Mo2W2PdPt7 (Pmm2)

Mo2W2PdPt7 was derived from WPt2 (Immm) by making a 2 + 2 superlattice of W and Mo (001) planes, then replacing 12.5% of the Pt by Pd in an ordered pattern.

Method
The geometry is from r2SCAN (VASP, 450 eV cutoff) under symmetry constraints. Values from the machine-learned potential PET-OMat-S follow a separate relaxation.

Computing times, on virtual CPUs of a shared Intel Xeon server
Method | k-points | One run
r2SCAN (VASP) | 11×8×2 | not given
r2SCAN (GPAW) | 11×8×2 | 9.2 min on 8 CPUs
mBEEF (VASP) | 11×8×2 | not given
PET-OMat-S | n/a | under 1 s on 1 CPU
One run is the wall time to compute the 12-atom cell from scratch, at fixed geometry with those k-points, plus any analysis of its bands, orbitals and charges, which differs between methods.

The density of states is a broadened average over interpolated bands, and can be 20% or more from the value at the Fermi level itself.

Structure
Orthorhombic, Pmm2 (No. 25), with a = 2.765 Å, b = 3.962 Å, c = 16.593 Å
Mo 1a (0, 0, 0.9995), 1d (1/2, 1/2, 0.7499)
W 1a (0, 0, 0.5005), 1d (1/2, 1/2, 0.2495)
Pd 1a (0, 0, 0.8329)
Pt 1a (0, 0, 0.3317), 1d (1/2, 1/2, 0.0812), 1d (1/2, 1/2, 0.5818), 1d (1/2, 1/2, 0.9167), 1d (1/2, 1/2, 0.4183), 1a (0, 0, 0.1681), 1a (0, 0, 0.6700)

Stability
At 0 K, PET-OMat-S finds it unstable, with imaginary vibration in a supercell of 48 atoms (down to 95i cm⁻¹). Its r2SCAN energy of mixing from MoWPt4 and MoWPd4 in the Pmmn structure is −6 meV/atom.

Properties
Method | Formation energy (eV/atom) | Volume per atom (Å³) | Bulk modulus (GPa) | Density of states within 0.4 eV of E_F (states/eV per atom)
r2SCAN | −0.336 | 15.15 | n/a | 0.54
PET-OMat-S | −0.335 | 15.38 | 264 | n/a

It has no band gap in r2SCAN, and the states at the Fermi level are mainly Pt d and Mo d.